AgInNCl (R3m)

AgInNCl was derived from CuInNCl (R3m; itself made from MgO by substitution) by replacing Cu by Ag.

Method
PBE+D3(BJ): plane-wave DFT (VASP), gave the structure
LAK: meta-GGA DFT (VASP), at the PBE+D3(BJ) geometry

Computing times, on virtual CPUs of a shared server
Method | k-points | One run
PBE+D3(BJ) (VASP) | 11×11×11 | 3.4 min on 1 CPU
LAK (VASP) | 11×11×11 | 19 min on 2 CPUs
One run is the wall time to compute the 4-atom cell from scratch, at fixed geometry with those k-points, plus any analysis of its bands, orbitals and charges, which differs between methods.

A machine-learned potential finds that this structure, once disturbed, distorts and gains at least 116 meV per atom.

Properties
Property | PBE+D3(BJ) | LAK
Band gap (eV) | 0.00 | 0.25
Formation energy (eV/atom) | −0.028 | n/a
Volume per atom (Å³) | 17.36 | n/a

It has no band gap in PBE+D3(BJ). Local-orbital optB88-vdW in the program SIESTA disagrees on the formation energy, giving −0.238 eV/atom.

Structure
Trigonal, R3m (No. 160, hexagonal axes), with a = 3.516 Å, c = 19.451 Å
N 3a (0, 0, 0.7675)
Cl 3a (0, 0, 0.2483)
Ag 3a (0, 0, 0.0123)
In 3a (0, 0, 0.4719)